Relaxed structures: HfTa2C2

In HfTa2C2, a fraction x of the Hf atoms was replaced by V. Every composition used one cell of 15 atoms with 3 of these sites, and the atoms and the lattice relaxed.

HfTa2C2 (Immm), relaxed in PBEsol (VASP):
{"group": "Immm", "cell": {"a": 3.193, "b": 4.327, "c": 9.743}, "sites": [["C", "4j", 0, 0.5, 0.3332], ["Hf", "2a", 0, 0, 0], ["Ta", "4i", 0, 0, 0.317]]}

Hf2VTa6C6 (Immm), spin-polarized, relaxed in PBEsol (VASP):
{"group": "Immm", "cell": {"a": 4.356, "b": 9.442, "c": 9.45}, "sites": [["C", "4j", 0, 0.5, 0.1695], ["C", "8l", 0, 0.1621, 0.1638], ["Hf", "4g", 0, 0.3317, 0], ["Ta", "4i", 0, 0, 0.3165], ["Ta", "8l", 0, 0.3342, 0.323], ["V", "2a", 0, 0, 0]]}

HfV2Ta6C6 (Immm), relaxed in PBEsol (VASP):
{"group": "Immm", "cell": {"a": 4.407, "b": 9.107, "c": 9.245}, "sites": [["C", "4h", 0, 0.16, 0.5], ["C", "8l", 0, 0.1665, 0.1717], ["Hf", "2a", 0, 0, 0], ["Ta", "4g", 0, 0.3313, 0], ["Ta", "8l", 0, 0.3233, 0.3328], ["V", "4i", 0, 0, 0.3357]]}

VTa2C2 (Immm), relaxed in r2SCAN (VASP):
{"group": "Immm", "cell": {"a": 3.036, "b": 4.446, "c": 8.906}, "sites": [["C", "4j", 0, 0.5, 0.3377], ["Ta", "4i", 0, 0, 0.3288], ["V", "2a", 0, 0, 0]]}

VTa2C2 (Immm), relaxed in PBEsol (VASP):
{"group": "Immm", "cell": {"a": 3.017, "b": 4.416, "c": 8.861}, "sites": [["C", "4j", 0, 0.5, 0.3383], ["Ta", "4i", 0, 0, 0.3291], ["V", "2a", 0, 0, 0]]}
